Hexagonal ZrReSe4 from first principles

ZrReSe4 was built from MoReSe4 (P-6m2; itself made from MoSe2 by substitution) by replacing Mo by Zr.

How was it computed?
Structure relaxed by PBE+D3(BJ) in the program VASP.

Computing times, on virtual CPUs of a shared server
Method | k-points | One run
PBE+D3(BJ) (VASP) | 12×12×3 | 2.6 min on 2 CPUs
One run is the wall time to compute the 6-atom cell from scratch, at fixed geometry with those k-points, plus any analysis of its bands, orbitals and charges, which differs between methods.

A machine-learned potential finds that this structure, once disturbed, distorts and gains at least 7 meV per atom. The density of states is a broadened average over interpolated bands, and can be 20% or more from the value at the Fermi level itself.

Where are the atoms?
The crystal is hexagonal, P-6m2 (No. 187), with a = 3.507 Å, c = 12.370 Å. Its sites are Se 2h (1/3, 2/3, 0.3597), 2i (2/3, 1/3, 0.1241); Zr 1f (2/3, 1/3, 1/2); Re 1c (1/3, 2/3, 0).

What does the calculation predict?
Formation energy (eV/atom): PBE+D3(BJ) gives −0.627
Volume per atom (Å³): PBE+D3(BJ) gives 21.96
Density of states at E_F (states/eV per atom): PBE+D3(BJ) gives 0.61

It has no band gap in PBE+D3(BJ), and the states at the Fermi level are mainly Re d and Zr d.